Relaxed structures: Cu4Al

In Cu4Al, a fraction x of the Cu atoms was replaced by Co. Every composition used one cell of 10 atoms with 8 of these sites, and the atoms and the lattice relaxed.

Cu4Al (C2/m), relaxed in PBEsol (VASP):
{"group": "C2/m", "cell": {"a": 4.537, "b": 2.616, "c": 10.314, "beta": 98.47}, "sites": [["Al", "2a", 0, 0, 0], ["Cu", "4i", 0.0986, 0.5, 0.7964], ["Cu", "4i", 0.1994, 0, 0.5982]]}

Cu4Al (C2/m), relaxed in r2SCAN (GPAW):
{"group": "C2/m", "cell": {"a": 4.552, "b": 2.623, "c": 10.364, "beta": 98.51}, "sites": [["Al", "2a", 0, 0, 0], ["Cu", "4i", 0.0989, 0.5, 0.7971], ["Cu", "4i", 0.1994, 0, 0.5985]]}

Co5Cu3Al2 (Pm), spin-polarized, relaxed in r2SCAN (GPAW) (doubtful):
{"group": "Pm", "cell": {"a": 4.602, "b": 2.541, "c": 10.311, "beta": 101.41}, "sites": [["Al", "1a", 0.9929, 0, 0.0037], ["Al", "1b", 0.4991, 0.5, 0.0027], ["Co", "1a", 0.201, 0, 0.5979], ["Co", "1a", 0.4059, 0, 0.2003], ["Co", "1a", 0.5863, 0, 0.7994], ["Co", "1a", 0.8108, 0, 0.3954], ["Co", "1b", 0.906, 0.5, 0.2032], ["Cu", "1b", 0.0871, 0.5, 0.7991], ["Cu", "1b", 0.31, 0.5, 0.3999], ["Cu", "1b", 0.7009, 0.5, 0.5984]]}

Co4Al (C2/m), spin-polarized, relaxed in PBEsol (VASP):
{"group": "C2/m", "cell": {"a": 4.393, "b": 2.537, "c": 9.95, "beta": 98.45}, "sites": [["Al", "2a", 0, 0, 0], ["Co", "4i", 0.0989, 0.5, 0.7954], ["Co", "4i", 0.2004, 0, 0.6003]]}

Co4Al (C2/m), spin-polarized, relaxed in r2SCAN (GPAW) (doubtful):
{"group": "C2/m", "cell": {"a": 4.452, "b": 2.566, "c": 10.192, "beta": 98.48}, "sites": [["Al", "2a", 0, 0, 0], ["Co", "4i", 0.0979, 0.5, 0.7963], ["Co", "4i", 0.1999, 0, 0.6]]}
